Relaxed structures: Ta2SSe3

In Ta2SSe3, one Se atom in 12 (site 3 of 3) was replaced by As, Br or I. All runs used one cell of 24 atoms, in which the atoms and the lattice relaxed.

Ta2SSe3 (P3m1), relaxed in r2SCAN+D3(BJ) (our DFT code):
{"group": "P3m1", "cell": {"a": 3.415, "c": 12.616}, "sites": [["S", "1a", 0, 0, 0.6222], ["Se", "1a", 0, 0, 0.8747], ["Se", "1c", "2/3", "1/3", 0.1218], ["Se", "1c", "2/3", "1/3", 0.3867], ["Ta", "1b", "1/3", "2/3", 0.2542], ["Ta", "1b", "1/3", "2/3", 0.7403]]}

As substituting for Se (site 3 of 3) in Ta2SSe3 (P3m1), 1 in 12, relaxed in r2SCAN+D3(BJ) (our DFT code) (doubtful):
{"group": "P3m1", "cell": {"a": 6.838, "c": 12.491}, "sites": [["As", "1a", 0, 0, 0.1163], ["S", "1a", 0, 0, 0.3815], ["S", "3d", 0.0029, 0.5015, 0.3757], ["Se", "1b", "1/3", "2/3", 0.6115], ["Se", "1b", "1/3", "2/3", 0.8839], ["Se", "3d", 0.3309, 0.1654, 0.8807], ["Se", "3d", 0.3324, 0.1662, 0.6151], ["Se", "3d", 0.5004, 0.0007, 0.1237], ["Ta", "1c", "2/3", "1/3", 0.2603], ["Ta", "1c", "2/3", "1/3", 0.7486], ["Ta", "3d", 0.1602, 0.3205, 0.2563], ["Ta", "3d", 0.1701, 0.3402, 0.7478]]}

As substituting for Se (site 3 of 3) in Ta2SSe3 (P3m1), 1 in 12, relaxed in PBE+D3(BJ) (VASP):
{"group": "P3m1", "cell": {"a": 6.787, "c": 12.034}, "sites": [["As", "1a", 0, 0, 0.108], ["S", "1a", 0, 0, 0.3853], ["S", "3d", 0.0032, 0.5016, 0.3814], ["Se", "1b", "1/3", "2/3", 0.6075], ["Se", "1b", "1/3", "2/3", 0.8893], ["Se", "3d", 0.3307, 0.1653, 0.8896], ["Se", "3d", 0.3338, 0.1669, 0.6083], ["Se", "3d", 0.5002, 0.0005, 0.1164], ["Ta", "1c", "2/3", "1/3", 0.2593], ["Ta", "1c", "2/3", "1/3", 0.7499], ["Ta", "3d", 0.1618, 0.3237, 0.2559], ["Ta", "3d", 0.1672, 0.3345, 0.7486]]}

Br substituting for Se (site 3 of 3) in Ta2SSe3 (P3m1), 1 in 12, relaxed in r2SCAN+D3(BJ) (our DFT code):
{"group": "P3m1", "cell": {"a": 6.827, "c": 12.69}, "sites": [["Br", "1a", 0, 0, 0.1249], ["S", "1a", 0, 0, 0.3699], ["S", "3d", 0.5014, 0.0029, 0.3809], ["Se", "1b", "1/3", "2/3", 0.6128], ["Se", "1b", "1/3", "2/3", 0.8772], ["Se", "3d", 0.3328, 0.1664, 0.6135], ["Se", "3d", 0.3331, 0.1666, 0.8763], ["Se", "3d", 0.5008, 0.0017, 0.1259], ["Ta", "1c", "2/3", "1/3", 0.2606], ["Ta", "1c", "2/3", "1/3", 0.7447], ["Ta", "3d", 0.1675, 0.335, 0.7449], ["Ta", "3d", 0.1767, 0.3533, 0.2618]]}

Br substituting for Se (site 3 of 3) in Ta2SSe3 (P3m1), 1 in 12, relaxed in PBE+D3(BJ) (VASP):
{"group": "P3m1", "cell": {"a": 6.785, "c": 12.338}, "sites": [["Br", "1a", 0, 0, 0.1217], ["S", "1a", 0, 0, 0.3756], ["S", "3d", 0.5015, 0.003, 0.3856], ["Se", "1b", "1/3", "2/3", 0.6074], ["Se", "1b", "1/3", "2/3", 0.8823], ["Se", "3d", 0.333, 0.1665, 0.6076], ["Se", "3d", 0.3336, 0.1668, 0.8818], ["Se", "3d", 0.5005, 0.0011, 0.1205], ["Ta", "1c", "2/3", "1/3", 0.2605], ["Ta", "1c", "2/3", "1/3", 0.7446], ["Ta", "3d", 0.1671, 0.3341, 0.7448], ["Ta", "3d", 0.1757, 0.3514, 0.2623]]}

I substituting for Se (site 3 of 3) in Ta2SSe3 (P3m1), 1 in 12, relaxed in r2SCAN+D3(BJ) (our DFT code):
{"group": "P3m1", "cell": {"a": 6.862, "c": 12.802}, "sites": [["I", "1a", 0, 0, 0.1147], ["S", "1a", 0, 0, 0.3693], ["S", "3d", 0.5023, 0.0047, 0.3829], ["Se", "1b", "1/3", "2/3", 0.6087], ["Se", "1b", "1/3", "2/3", 0.8789], ["Se", "3d", 0.3299, 0.165, 0.6148], ["Se", "3d", 0.3324, 0.1662, 0.8708], ["Se", "3d", 0.501, 0.002, 0.1306], ["Ta", "1c", "2/3", "1/3", 0.2642], ["Ta", "1c", "2/3", "1/3", 0.7419], ["Ta", "3d", 0.1738, 0.3475, 0.7433], ["Ta", "3d", 0.1779, 0.3558, 0.265]]}

I substituting for Se (site 3 of 3) in Ta2SSe3 (P3m1), 1 in 12, relaxed in PBE+D3(BJ) (VASP):
{"group": "P3m1", "cell": {"a": 6.817, "c": 12.433}, "sites": [["I", "1a", 0, 0, 0.1117], ["S", "1a", 0, 0, 0.3752], ["S", "3d", 0.5024, 0.0047, 0.3879], ["Se", "1b", "1/3", "2/3", 0.607], ["Se", "1b", "1/3", "2/3", 0.8805], ["Se", "3d", 0.3316, 0.1658, 0.6071], ["Se", "3d", 0.3352, 0.1676, 0.8777], ["Se", "3d", 0.5007, 0.0014, 0.1252], ["Ta", "1c", "2/3", "1/3", 0.2641], ["Ta", "1c", "2/3", "1/3", 0.741], ["Ta", "3d", 0.1679, 0.3358, 0.7433], ["Ta", "3d", 0.1771, 0.3542, 0.2657]]}
